Relaxed structures: W3MoS5Se3

In W3MoS5Se3, every W atom was replaced by Nb or Re. Each began in the structure of W3MoS5Se3, and the atoms and the lattice relaxed within its symmetry.

W3MoS5Se3 (Pm), relaxed in PBE+D3(BJ) (GPAW):
{"group": "Pm", "cell": {"a": 5.534, "b": 3.197, "c": 12.381, "beta": 90.03}, "sites": [["Mo", "1b", 0.67, 0.5, 0.2468], ["S", "1a", 0.1663, 0, 0.8768], ["S", "1a", 0.1669, 0, 0.6248], ["S", "1a", 0.8329, 0, 0.1221], ["S", "1b", 0.6665, 0.5, 0.6247], ["S", "1b", 0.6676, 0.5, 0.877], ["Se", "1a", 0.8321, 0, 0.3865], ["Se", "1b", 0.3339, 0.5, 0.109], ["Se", "1b", 0.3342, 0.5, 0.3841], ["W", "1a", 0.1627, 0, 0.2466], ["W", "1a", 0.8333, 0, 0.7507], ["W", "1b", 0.3336, 0.5, 0.7509]]}

Re3MoS5Se3 (Pm), unstable to distortion according to a learned potential, relaxed in PBE+D3(BJ) (GPAW):
{"group": "Pm", "cell": {"a": 5.608, "b": 3.116, "c": 12.304, "beta": 90.35}, "sites": [["Mo", "1b", 0.6915, 0.5, 0.2459], ["Re", "1a", 0.1493, 0, 0.2457], ["Re", "1a", 0.7926, 0, 0.7514], ["Re", "1b", 0.3703, 0.5, 0.7516], ["S", "1a", 0.1489, 0, 0.6372], ["S", "1a", 0.1515, 0, 0.8656], ["S", "1a", 0.8385, 0, 0.1156], ["S", "1b", 0.6639, 0.5, 0.6144], ["S", "1b", 0.6696, 0.5, 0.8882], ["Se", "1a", 0.8423, 0, 0.3925], ["Se", "1b", 0.3391, 0.5, 0.1112], ["Se", "1b", 0.3426, 0.5, 0.3807]]}
